Relaxed structures: Zr3Cu4Ge2

In Zr3Cu4Ge2, one Cu atom in 12 (9-fold site) was replaced by Li or Pt. All runs used one cell of 27 atoms, in which the atoms and the lattice relaxed.

Zr3Cu4Ge2 (P31m), relaxed in r2SCAN (VASP):
{"group": "P31m", "cell": {"a": 6.41, "c": 4.004}, "sites": [["Cu", "1a", 0, 0, 0.0002], ["Cu", "3c", 0, 0.2386, 0.5002], ["Ge", "2b", "1/3", "2/3", 0.4999], ["Zr", "3c", 0, 0.5919, 0.9998]]}

Zr3Cu4Ge2 (P31m), relaxed in PBEsol (GPAW):
{"group": "P31m", "cell": {"a": 6.367, "c": 3.976}, "sites": [["Cu", "1a", 0, 0, 0.0002], ["Cu", "3c", 0, 0.2392, 0.5002], ["Ge", "2b", "1/3", "2/3", 0.4999], ["Zr", "3c", 0, 0.5912, 0.9999]]}

Zr3Cu4Ge2 (P31m), relaxed in MS-PBEl (VASP):
{"group": "P31m", "cell": {"a": 6.403, "c": 3.992}, "sites": [["Cu", "1a", 0, 0, 0.9998], ["Cu", "3c", 0, 0.2401, 0.4999], ["Ge", "2b", "1/3", "2/3", 0.5001], ["Zr", "3c", 0, 0.592, 0.0001]]}

Li substituting for Cu (9-fold site) in Zr3Cu4Ge2 (P31m), 1 in 12, relaxed in r2SCAN (VASP):
{"group": "R3m", "cell": {"a": 11.095, "c": 12.04}, "sites": [["Cu", "3a", 0, 0, 0.3327], ["Cu", "3a", 0, 0, 0.667], ["Cu", "9b", 0.1586, 0.0793, 0.8332], ["Cu", "9b", 0.1586, 0.0793, 0.1661], ["Cu", "9b", 0.1587, 0.0794, 0.5001], ["Ge", "18c", 0.0007, 0.3337, 0.5002], ["Li", "3a", 0, 0, 0.9987], ["Zr", "9b", 0.0563, 0.5281, 0.6674], ["Zr", "9b", 0.06, 0.53, 0.334], ["Zr", "9b", 0.0616, 0.5308, 0.9993]]}

Li substituting for Cu (9-fold site) in Zr3Cu4Ge2 (P31m), 1 in 12, relaxed in PBEsol (GPAW):
{"group": "R3m", "cell": {"a": 11.024, "c": 11.949}, "sites": [["Cu", "3a", 0, 0, 0.3326], ["Cu", "3a", 0, 0, 0.667], ["Cu", "9b", 0.1588, 0.0794, 0.8333], ["Cu", "9b", 0.1591, 0.0796, 0.5001], ["Cu", "9b", 0.1591, 0.0796, 0.1662], ["Ge", "18c", 0.0009, 0.3338, 0.5001], ["Li", "3a", 0, 0, 0.9996], ["Zr", "9b", 0.0554, 0.5277, 0.6674], ["Zr", "9b", 0.0597, 0.5299, 0.3339], ["Zr", "9b", 0.0611, 0.5305, 0.9991]]}

Pt substituting for Cu (9-fold site) in Zr3Cu4Ge2 (P31m), 1 in 12, relaxed in r2SCAN (VASP):
{"group": "R3m", "cell": {"a": 11.161, "c": 12.058}, "sites": [["Cu", "3a", 0, 0, 0.3358], ["Cu", "3a", 0, 0, 0.6654], ["Cu", "9b", 0.1586, 0.0793, 0.501], ["Cu", "9b", 0.1613, 0.0807, 0.172], ["Cu", "9b", 0.1631, 0.0816, 0.8269], ["Ge", "18c", 0.0013, 0.334, 0.1667], ["Pt", "3a", 0, 0, 0.9988], ["Zr", "9b", 0.0609, 0.5304, 0.6661], ["Zr", "9b", 0.0614, 0.5307, 0.3336], ["Zr", "9b", 0.0614, 0.5307, 0.0003]]}

Pt substituting for Cu (9-fold site) in Zr3Cu4Ge2 (P31m), 1 in 12, relaxed in PBEsol (GPAW):
{"group": "R3m", "cell": {"a": 11.082, "c": 11.978}, "sites": [["Cu", "3a", 0, 0, 0.3356], ["Cu", "3a", 0, 0, 0.6656], ["Cu", "9b", 0.1589, 0.0795, 0.501], ["Cu", "9b", 0.1616, 0.0808, 0.1716], ["Cu", "9b", 0.1634, 0.0817, 0.8273], ["Ge", "18c", 0.0014, 0.3341, 0.1667], ["Pt", "3a", 0, 0, 0.9988], ["Zr", "9b", 0.0601, 0.5301, 0.6661], ["Zr", "9b", 0.0605, 0.5302, 0.3338], ["Zr", "9b", 0.0609, 0.5305, 0.0002]]}

Pt substituting for Cu (9-fold site) in Zr3Cu4Ge2 (P31m), 1 in 12, relaxed in MS-PBEl (VASP):
{"group": "R3m", "cell": {"a": 11.13, "c": 12.047}, "sites": [["Cu", "3a", 0, 0, 0.336], ["Cu", "3a", 0, 0, 0.6656], ["Cu", "9b", 0.1585, 0.0793, 0.5017], ["Cu", "9b", 0.1612, 0.0806, 0.1716], ["Cu", "9b", 0.1624, 0.0812, 0.8275], ["Ge", "18c", 0.0018, 0.3347, 0.1665], ["Pt", "3a", 0, 0, 0.999], ["Zr", "9b", 0.0608, 0.5304, 0.3338], ["Zr", "9b", 0.0608, 0.5304, 0.6657], ["Zr", "9b", 0.0613, 0.5306, 0.9999]]}
